Trigonal Ta2VMo3 from first principles

This crystal was built from TaV2 (Fd-3m) by replacing 75% of the V by Mo in an ordered pattern.

Method
Structure relaxed by r2SCAN in our DFT code. Also run on that structure: the hybrid HSE06 (our DFT code). Relaxed separately: PBEsol (our DFT code) and the machine-learned potential PET-OMAD-S.

Computing times, on virtual CPUs of a shared AMD EPYC server
Method | k-points | One run
r2SCAN (our DFT code) | 10×10×10 | 73 s on 1 CPU
r2SCAN (GPAW) | 10×10×10 | not given
PBEsol (our DFT code) | 10×10×10 | 47 s on 1 CPU
OFR2 (VASP) | 10×10×10 | not given
r2SCAN+SOC (our DFT code) | 10×10×10 | 2.2 min on 2 CPUs
HSE06 (our DFT code) | 8×8×8 | 75 s on 6 CPUs
PET-OMAD-S | n/a | under 1 s on 1 CPU
One run is the wall time to compute the 6-atom cell from scratch, at fixed geometry with those k-points, plus any analysis of its bands, orbitals and charges, which differs between methods.

HSE06 tends to make a metal's bands too wide and its moments too large, so a GGA is often nearer to measurement. The density of states is a broadened average over interpolated bands, and can be 20% or more from the value at the Fermi level itself.

Properties
Property | Method and value
Formation energy (eV/atom) | r2SCAN gives −0.066, PBEsol gives −0.047, PET-OMAD-S gives −0.061
Volume per atom (Å³) | r2SCAN gives 16.44, PBEsol gives 16.13, PET-OMAD-S gives 16.08
Bulk modulus (GPa) | PBEsol gives 243, PET-OMAD-S gives 220
Density of states within 0.4 eV of E_F (states/eV per atom) | r2SCAN gives 0.72, HSE06 gives 0.50, PBEsol gives 0.82
Shear modulus (GPa) | PBEsol gives 76, PET-OMAD-S gives 63
Debye temperature from elasticity (K) | PBEsol gives 334, PET-OMAD-S gives 304

It has no band gap in r2SCAN, and the states at the Fermi level are mainly Mo d, Ta d and V d. It has none in HSE06 either.

Stability
At 0 K, PBEsol finds no imaginary vibration at the zone centre. Its r2SCAN energy of mixing from TaV2 and TaMo2 in the Fd-3m structure is −68 meV/atom.

Structure
The crystal is trigonal, R-3m (No. 166, hexagonal axes), with a = 5.198 Å, c = 12.642 Å. Its sites are Mo 9d (0, 1/2, 1/2); V 3a (0, 0, 0); Ta 6c (0, 0, 0.3753).